Relaxed structures: Ni5Cu

In Ni5Cu, every Cu atom was replaced by Ag or Au. Each began in the structure of Ni5Cu, and the atoms and the lattice relaxed within its symmetry.

Ni5Cu (P4/mmm), spin-polarized, relaxed in optB88-vdW (VASP):
{"group": "P4/mmm", "cell": {"a": 2.492, "c": 10.608}, "sites": [["Cu", "1d", 0.5, 0.5, 0.5], ["Ni", "1a", 0, 0, 0], ["Ni", "2g", 0, 0, 0.3278], ["Ni", "2h", 0.5, 0.5, 0.1649]]}

Ni5Cu (P4/mmm), spin-polarized, relaxed in BEEF-vdW (VASP):
{"group": "P4/mmm", "cell": {"a": 2.511, "c": 10.691}, "sites": [["Cu", "1d", 0.5, 0.5, 0.5], ["Ni", "1a", 0, 0, 0], ["Ni", "2g", 0, 0, 0.3276], ["Ni", "2h", 0.5, 0.5, 0.1647]]}

Ni5Cu (P4/mmm), spin-polarized, relaxed in HSE06 (our DFT code):
{"group": "P4/mmm", "cell": {"a": 2.503, "c": 10.61}, "sites": [["Cu", "1d", 0.5, 0.5, 0.5], ["Ni", "1a", 0, 0, 0], ["Ni", "2g", 0, 0, 0.3295], ["Ni", "2h", 0.5, 0.5, 0.1652]]}

Ni5Ag (P4/mmm), spin-polarized, relaxed in PBEsol (our DFT code):
{"group": "P4/mmm", "cell": {"a": 2.552, "c": 10.549}, "sites": [["Ag", "1d", 0.5, 0.5, 0.5], ["Ni", "1a", 0, 0, 0], ["Ni", "2g", 0, 0, 0.3087], ["Ni", "2h", 0.5, 0.5, 0.1561]]}

Ni5Au (P4/mmm), spin-polarized, relaxed in optB88-vdW (VASP):
{"group": "P4/mmm", "cell": {"a": 2.647, "c": 10.376}, "sites": [["Au", "1d", 0.5, 0.5, 0.5], ["Ni", "1a", 0, 0, 0], ["Ni", "2g", 0, 0, 0.3065], ["Ni", "2h", 0.5, 0.5, 0.1545]]}

Ni5Au (P4/mmm), spin-polarized, relaxed in BEEF-vdW (VASP):
{"group": "P4/mmm", "cell": {"a": 2.666, "c": 10.465}, "sites": [["Au", "1d", 0.5, 0.5, 0.5], ["Ni", "1a", 0, 0, 0], ["Ni", "2g", 0, 0, 0.3066], ["Ni", "2h", 0.5, 0.5, 0.1546]]}

Ni5Au (P4/mmm), spin-polarized, relaxed in HSE06 (our DFT code) (doubtful):
{"group": "P4/mmm", "cell": {"a": 2.701, "c": 10.262}, "sites": [["Au", "1d", 0.5, 0.5, 0.5], ["Ni", "1a", 0, 0, 0], ["Ni", "2g", 0, 0, 0.3073], ["Ni", "2h", 0.5, 0.5, 0.1497]]}

Ni5Ag (P4/mmm), held on the lattice of Ni5Cu, spin-polarized, relaxed in r2SCAN (our DFT code):
{"group": "P4/mmm", "cell": {"a": 2.471, "c": 10.481}, "sites": [["Ag", "1d", 0.5, 0.5, 0.5], ["Ni", "1a", 0, 0, 0], ["Ni", "2g", 0, 0, 0.31], ["Ni", "2h", 0.5, 0.5, 0.1568]]}

Ni5Ag (P4/mmm), held on the lattice of Ni5Cu, spin-polarized, relaxed in PBEsol (our DFT code):
{"group": "P4/mmm", "cell": {"a": 2.457, "c": 10.451}, "sites": [["Ag", "1d", 0.5, 0.5, 0.5], ["Ni", "1a", 0, 0, 0], ["Ni", "2g", 0, 0, 0.3112], ["Ni", "2h", 0.5, 0.5, 0.1568]]}

Ni5Ag (P4/mmm), held on the lattice of Ni5Cu, spin-polarized, relaxed in HSE06 (our DFT code):
{"group": "P4/mmm", "cell": {"a": 2.503, "c": 10.609}, "sites": [["Ag", "1d", 0.5, 0.5, 0.5], ["Ni", "1a", 0, 0, 0], ["Ni", "2g", 0, 0, 0.3122], ["Ni", "2h", 0.5, 0.5, 0.157]]}
